Crystal record: MgCdBiBr (R3m)

MgCdBiBr was derived from MgCdAsI (R3m; itself made from CdTe by substitution) by replacing I by Br, then replacing As by Bi.

How was it computed?
PBE+D3(BJ): plane-wave DFT (VASP), gave the structure

Computing times, on virtual CPUs of a shared server
Method | k-points | One run
PBE+D3(BJ) (VASP) | 10×10×10 | 88 s on 1 CPU
r2SCAN+rVV10 (VASP) | 10×10×10 | 4.5 min on 2 CPUs
HSE06 (VASP) | 5×5×5 | 8.1 min on 2 CPUs
One run is the wall time to compute the 4-atom cell from scratch, at fixed geometry with those k-points, plus any analysis of its bands, orbitals and charges, which differs between methods.

A machine-learned potential finds that this structure, once disturbed, distorts and gains at least 130 meV per atom. The density of states is a broadened average over interpolated bands, and can be 20% or more from the value at the Fermi level itself. The formation energy's elemental references include the Br2 molecule. The Fermi velocity is from interpolated bands, which at times puts it 10 to 20% too low.

Where are the atoms?
Trigonal, R3m (No. 160, hexagonal axes), with a = 4.705 Å, c = 20.158 Å
Mg 3a (0, 0, 0.0133)
Bi 3a (0, 0, 0.1537)
Cd 3a (0, 0, 0.4486)
Br 3a (0, 0, 0.6344)

What does the calculation predict?
Property | PBE+D3(BJ)
Formation energy (eV/atom) | −0.369
Volume per atom (Å³) | 32.21
Density of states at E_F (states/eV per atom) | 0.17
Mean Fermi velocity (10⁵ m/s) | 3.5

It has no band gap in PBE+D3(BJ). Local-orbital optB88-vdW in the program SIESTA disagrees on the volume per atom, giving 34.72 Å³.